Relaxed structures: Rb2TiBr4I2

Films of Rb2TiBr4I2 with (010) faces were cut to different thicknesses. Each has the bulk's composition, and bare surfaces. Indices refer to the conventional cell of the ordered crystal (C2/m). The in-plane lattice was held at the bulk's, and all atoms relaxed.

The (010) surface of Rb2TiBr4I2 (C2/m), 3.7 Å film, relaxed in HSE06 (VASP):
9
Lattice="11.2298 -0.0587 0 -0.065 7.7783 0 0 0 16.5193" pbc="T T F"
Br 5.597 2.088 6.487
Br 5.568 5.631 6.487
Rb 7.764 -0.009 8.26
I 2.804 3.836 8.26
Ti 5.582 3.86 8.26
I 8.361 3.883 8.26
Rb 3.4 7.729 8.26
Br 5.597 2.088 10.032
Br 5.568 5.631 10.032

The (010) surface of Rb2TiBr4I2 (C2/m), 3.7 Å film, relaxed in PBEsol (GPAW):
9
Lattice="10.9037 -0.0055 0 -0.0276 7.5444 0 0 0 16.5193" pbc="T T F"
Br 5.445 2.004 6.485
Br 5.431 5.535 6.485
Rb 7.581 0.005 8.26
I 2.666 3.759 8.26
Ti 5.438 3.769 8.26
I 8.21 3.78 8.26
Rb 3.295 7.534 8.26
Br 5.445 2.004 10.034
Br 5.431 5.535 10.034

The (010) surface of Rb2TiBr4I2 (C2/m), 3.7 Å film, relaxed in r2SCAN (VASP):
9
Lattice="11.1079 -0.0102 0 -0.0312 7.6724 0 0 0 16.5193" pbc="T T F"
Br 5.546 2.052 6.478
Br 5.531 5.61 6.478
Rb 7.721 0.004 8.26
I 2.736 3.819 8.26
Ti 5.538 3.831 8.26
I 8.341 3.843 8.26
Rb 3.356 7.658 8.26
Br 5.546 2.052 10.041
Br 5.531 5.61 10.041

The (010) surface of Rb2TiBr4I2 (C2/m), 7.5 Å film, relaxed in HSE06 (VASP):
18
Lattice="11.2298 -0.0587 0 -0.065 7.7783 0 0 0 20.2684" pbc="T T F"
Br 5.589 2.033 6.486
Br 5.576 5.687 6.486
I 2.803 3.842 8.097
Ti 5.582 3.86 8.118
I 8.362 3.878 8.097
Rb 8.043 -0.021 8.488
Rb 3.122 7.74 8.488
Br 5.606 2.146 10.012
Br 5.558 5.573 10.012
Br 11.206 1.655 10.257
Br -0.041 6.065 10.257
Rb 8.769 3.822 11.78
Rb 2.395 3.898 11.78
Ti 0 0 12.151
I 2.78 0.018 12.171
I 8.385 7.702 12.171
Br -0.007 1.827 13.783
Br 11.171 5.893 13.783

The (010) surface of Rb2TiBr4I2 (C2/m), 7.5 Å film, relaxed in PBEsol (GPAW):
18
Lattice="10.9037 -0.0055 0 -0.0276 7.5444 0 0 0 20.2684" pbc="T T F"
Br 5.443 1.926 6.564
Br 5.433 5.613 6.564
I 2.667 3.758 8.131
I 8.21 3.781 8.131
Ti 5.438 3.769 8.183
Rb 7.848 0.004 8.52
Rb 3.028 7.535 8.52
Br 5.45 2.071 10.084
Br 5.426 5.467 10.084
Br 10.892 1.693 10.184
Br -0.015 5.846 10.184
Rb 2.382 3.779 11.749
Rb 8.494 3.76 11.749
Ti 0 0 12.086
I 2.771 0.011 12.138
I 8.105 7.527 12.138
Br -0.005 1.843 13.704
Br 10.882 5.696 13.704

The (010) surface of Rb2TiBr4I2 (C2/m), 7.5 Å film, relaxed in r2SCAN (VASP):
18
Lattice="11.1079 -0.0102 0 -0.0312 7.6724 0 0 0 20.2684" pbc="T T F"
Br 5.544 1.985 6.495
Br 5.532 5.677 6.495
I 2.74 3.819 8.097
Ti 5.538 3.831 8.127
I 8.336 3.844 8.097
Rb 7.991 0.002 8.489
Rb 3.086 7.66 8.489
Br 5.552 2.112 10.036
Br 5.525 5.55 10.036
Br 11.095 1.708 10.232
Br -0.018 5.954 10.232
Rb 2.421 3.843 11.78
Rb 8.655 3.819 11.78
Ti 0 0 12.141
I 2.798 0.013 12.172
I 8.279 7.65 12.172
Br -0.006 1.846 13.774
Br 11.083 5.816 13.774

The (010) surface of Rb2TiBr4I2 (C2/m), 11.2 Å film, relaxed in HSE06 (VASP):
27
Lattice="11.2298 -0.0587 0 -0.065 7.7783 0 0 0 24.0174" pbc="T T F"
Br 5.581 2.047 6.382
Br 5.584 5.672 6.382
Ti 5.582 3.86 8.038
I 2.81 3.859 8.088
I 8.355 3.861 8.088
Rb 8.008 -0.019 8.333
Rb 3.157 7.738 8.333
Br 5.59 2.127 9.911
Br 5.575 5.592 9.911
Br 0.017 1.754 10.245
Br 11.147 5.965 10.245
Ti 0 0 12.009
I 8.442 -0.022 12.009
Rb 2.826 3.851 12.009
Rb 8.338 3.869 12.009
I 2.723 7.742 12.009
Br 0.017 1.754 13.772
Br 11.147 5.965 13.772
Br 5.59 2.127 14.106
Br 5.575 5.592 14.106
Rb 8.008 -0.019 15.684
Rb 3.157 7.738 15.684
I 2.81 3.859 15.93
I 8.355 3.861 15.93
Ti 5.582 3.86 15.979
Br 5.581 2.047 17.635
Br 5.584 5.672 17.635

The (010) surface of Rb2TiBr4I2 (C2/m), 11.2 Å film, relaxed in PBEsol (GPAW):
27
Lattice="10.9037 -0.0055 0 -0.0276 7.5444 0 0 0 24.0174" pbc="T T F"
Br 5.442 1.951 6.495
Br 5.434 5.588 6.495
I 2.669 3.76 8.186
Ti 5.438 3.769 8.151
I 8.207 3.778 8.186
Rb 7.808 0.005 8.406
Rb 3.068 7.534 8.406
Br 5.447 2.049 10.022
Br 5.429 5.49 10.022
Br -0.007 1.755 10.244
Br -0.02 5.79 10.244
Ti 0 0 12.009
I 2.78 0.007 12.009
Rb 2.74 3.775 12.009
Rb 8.136 3.764 12.009
I 8.097 7.532 12.009
Br -0.007 1.755 13.774
Br -0.02 5.79 13.774
Br 5.447 2.049 13.996
Br 5.429 5.49 13.996
Rb 7.808 0.005 15.611
Rb 3.068 7.534 15.611
I 2.669 3.76 15.832
I 8.207 3.778 15.832
Ti 5.438 3.769 15.867
Br 5.442 1.951 17.522
Br 5.434 5.588 17.522

The (010) surface of Rb2TiBr4I2 (C2/m), 11.2 Å film, relaxed in r2SCAN (VASP):
27
Lattice="11.1079 -0.0102 0 -0.0312 7.6724 0 0 0 24.0174" pbc="T T F"
Br 5.543 2.003 6.41
Br 5.534 5.659 6.41
I 2.746 3.823 8.111
Ti 5.538 3.831 8.072
I 8.331 3.84 8.111
Rb 7.952 0.003 8.346
Rb 3.124 7.66 8.346
Br 5.547 2.095 9.956
Br 5.529 5.568 9.956
Br -0.005 1.767 10.235
Br 11.082 5.895 10.235
Ti 0 0 12.009
I 2.801 0.003 12.009
Rb 2.801 3.835 12.009
Rb 8.276 3.827 12.009
I 8.276 7.659 12.009
Br -0.005 1.767 13.783
Br 11.082 5.895 13.783
Br 5.547 2.095 14.061
Br 5.529 5.568 14.061
Rb 7.952 0.003 15.672
Rb 3.124 7.66 15.672
I 2.746 3.823 15.906
Ti 5.538 3.831 15.945
I 8.331 3.84 15.906
Br 5.543 2.003 17.608
Br 5.534 5.659 17.608

The (010) surface of Rb2TiBr4I2 (C2/m), 15.0 Å film, relaxed in HSE06 (VASP):
36
Lattice="11.2298 -0.0587 0 -0.065 7.7783 0 0 0 27.7664" pbc="T T F"
Br 5.562 2.044 6.33
Br 5.602 5.676 6.33
I 8.355 3.827 8.022
I 2.81 3.892 8.022
Ti 5.582 3.86 7.975
Rb 8.023 -0.024 8.317
Rb 3.141 7.744 8.317
Br 5.565 2.129 9.858
Br 5.599 5.59 9.858
Br 0.085 1.741 10.159
Br 11.079 5.979 10.159
Ti 0 0 11.94
Rb 2.824 3.777 11.89
Rb 8.341 3.942 11.89
I 8.45 0.093 11.997
I 2.714 7.626 11.997
Br 0.101 1.769 13.684
Br 11.064 5.95 13.684
Br 5.482 2.091 14.082
Br 5.683 5.629 14.082
I 8.362 3.708 15.77
Ti 5.582 3.86 15.827
I 2.803 4.012 15.77
Rb 2.759 0.082 15.876
Rb 8.406 7.637 15.876
Br 5.497 2.119 17.608
Br 5.668 5.601 17.608
Br 0.017 1.73 17.908
Br 11.148 5.989 17.908
Rb 8.789 3.825 19.45
Rb 2.376 3.894 19.45
I 8.457 -0.026 19.744
I 2.708 7.746 19.744
Ti 0 0 19.791
Br 0.02 1.816 21.436
Br 11.145 5.904 21.436

The (010) surface of Rb2TiBr4I2 (C2/m), 15.0 Å film, relaxed in PBEsol (GPAW):
36
Lattice="10.9037 -0.0055 0 -0.0276 7.5444 0 0 0 27.7664" pbc="T T F"
Br 5.424 1.944 6.509
Br 5.452 5.595 6.509
Ti 5.438 3.769 8.149
I 8.206 3.74 8.172
I 2.67 3.799 8.172
Rb 3.075 0 8.449
Rb 7.802 7.539 8.449
Br 5.417 2.053 10.033
Br 5.459 5.486 10.033
Br 0.061 1.736 10.203
Br 10.815 5.803 10.203
Rb 2.725 3.692 11.938
Rb 8.152 3.847 11.938
Ti 0 0 11.996
I 8.129 0.108 12.06
I 2.747 7.431 12.06
Br 0.076 1.776 13.728
Br 10.8 5.762 13.728
Br 5.362 1.993 14.038
Br 5.514 5.546 14.038
I 8.213 3.656 15.707
I 2.663 3.883 15.707
Rb 2.714 0.077 15.829
Ti 5.438 3.769 15.77
Rb 8.163 7.462 15.829
Br 5.377 2.033 17.564
Br 5.5 5.506 17.564
Br 0.021 1.717 17.734
Br 10.855 5.822 17.734
Rb 2.363 3.769 19.318
Rb 8.513 3.77 19.318
Ti 0 0 19.617
I 8.136 0.024 19.594
I 2.74 7.515 19.594
Br 0.014 1.826 21.258
Br 10.862 5.713 21.258

The (010) surface of Rb2TiBr4I2 (C2/m), 15.0 Å film, relaxed in r2SCAN (VASP):
36
Lattice="11.1079 -0.0102 0 -0.0312 7.6724 0 0 0 27.7664" pbc="T T F"
Br 5.524 1.998 6.393
Br 5.552 5.664 6.393
Ti 5.538 3.831 8.045
I 8.331 3.802 8.072
I 2.745 3.86 8.072
Rb 3.138 -0.003 8.356
Rb 7.97 -0.007 8.356
Br 5.518 2.097 9.937
Br 5.559 5.565 9.937
Br 0.064 1.753 10.178
Br 11.012 5.909 10.178
Rb 2.78 3.753 11.907
Rb 8.296 3.91 11.907
Ti 0 0 11.975
I 8.312 0.107 12.026
I 2.764 7.555 12.026
Br 0.079 1.783 13.722
Br 10.998 5.88 13.722
Br 5.46 2.049 14.044
Br 5.617 5.614 14.044
I 8.334 3.714 15.74
I 2.743 3.948 15.74
Ti 5.538 3.831 15.791
Rb 2.758 0.078 15.86
Rb 8.319 7.584 15.86
Br 5.474 2.078 17.588
Br 5.602 5.584 17.588
Br 0.02 1.734 17.829
Br 11.056 5.928 17.829
Rb 2.4 3.834 19.411
Rb 8.677 3.828 19.411
Ti 0 0 19.722
I 8.315 0.018 19.695
I 2.762 7.644 19.695
Br 0.014 1.833 21.374
Br 11.063 5.829 21.374
